Relaxed structures: CrAu4

Films of CrAu4 with (110) faces were cut to different thicknesses. Each has the bulk's composition, and bare surfaces. Indices refer to the conventional cell of the ordered crystal (I4/m). On the cubic axes of the simpler crystal in which Cr and Au aren't told apart, (110) is of the type {210}. The in-plane lattice was held at the bulk's, and all atoms relaxed.

CrAu4 (I4/m), spin-polarized, relaxed in PBE (GPAW):
{"group": "I4/m", "cell": {"a": 6.55, "c": 4.103}, "sites": [["Au", "8h", 0.1021, 0.2964, 0.5], ["Cr", "2a", 0, 0, 0]]}

CrAu4 (I4/m), spin-polarized, relaxed in RPBE (SIESTA):
{"group": "I4/m", "cell": {"a": 6.623, "c": 4.169}, "sites": [["Au", "8h", 0.1013, 0.2972, 0.5], ["Cr", "2a", 0, 0, 0]]}

The (110) surface of CrAu4 (I4/m), 4.6 Å film, spin-polarized, relaxed in PBE (GPAW):
5
Lattice="4.1033 0 0 -2.0516 4.6315 0 0 0 16.6764" pbc="T T F"
Au 2.052 3.86 6.673
Au 0 1.95 7.297
Cr 2.052 0 8.338
Au 2.052 2.682 9.379
Au 0 0.771 10.004

The (110) surface of CrAu4 (I4/m), 4.6 Å film, spin-polarized, relaxed in RPBE (SIESTA):
5
Lattice="4.1691 0 0 -2.0845 4.6832 0 0 0 16.6764" pbc="T T F"
Au 2.085 3.917 6.657
Au 0 1.975 7.29
Cr 2.085 0 8.338
Au 2.085 2.708 9.386
Au 0 0.766 10.019

The (110) surface of CrAu4 (I4/m), 9.2 Å film, spin-polarized, relaxed in PBE (GPAW):
10
Lattice="4.1033 0 0 -2.0516 4.6315 0 0 0 21.2879" pbc="T T F"
Au 2.052 3.882 6.612
Au 0 1.949 7.341
Cr 2.052 0.074 8.289
Au 2.052 2.77 9.249
Au 0 0.896 10.165
Au 0 3.736 11.122
Au 2.052 1.861 12.039
Cr 2.052 4.558 12.998
Au 0 2.682 13.947
Au 2.052 0.749 14.676

The (110) surface of CrAu4 (I4/m), 9.2 Å film, spin-polarized, relaxed in RPBE (SIESTA):
10
Lattice="4.1691 0 0 -2.0845 4.6832 0 0 0 21.2879" pbc="T T F"
Au 2.085 3.906 6.573
Au 0 1.958 7.322
Cr 2.085 0.065 8.259
Au 2.085 2.802 9.248
Au 0 0.908 10.155
Au 0 3.776 11.132
Au 2.085 1.881 12.04
Cr 2.085 4.618 13.029
Au 0 2.725 13.966
Au 2.085 0.777 14.715

The (110) surface of CrAu4 (I4/m), 13.8 Å film, spin-polarized, relaxed in PBE (GPAW):
15
Lattice="4.1033 0 0 -2.0516 4.6315 0 0 0 25.8993" pbc="T T F"
Au 2.052 3.834 6.618
Au 0 1.907 7.335
Cr 2.052 0.028 8.297
Au 2.052 2.735 9.25
Au 0 0.884 10.153
Au 0 3.739 11.107
Au 2.052 1.85 12.052
Cr 0 0 12.95
Au 0 2.781 13.848
Au 2.052 0.892 14.792
Au 2.052 3.748 15.747
Au 0 1.896 16.649
Cr 0 4.603 17.602
Au 2.052 2.725 18.564
Au 0 0.798 19.281

The (110) surface of CrAu4 (I4/m), 13.8 Å film, spin-polarized, relaxed in RPBE (SIESTA):
15
Lattice="4.1691 0 0 -2.0845 4.6832 0 0 0 25.8993" pbc="T T F"
Au 2.085 3.878 6.563
Au 0 1.932 7.294
Cr 2.085 0.032 8.244
Au 2.085 2.773 9.228
Au 0 0.899 10.127
Au 0 3.772 11.088
Au 2.085 1.869 12.038
Cr 0 0 12.95
Au 0 2.814 13.861
Au 2.085 0.911 14.812
Au 2.085 3.785 15.772
Au 0 1.91 16.671
Cr 0 4.651 17.655
Au 2.085 2.751 18.605
Au 0 0.806 19.337
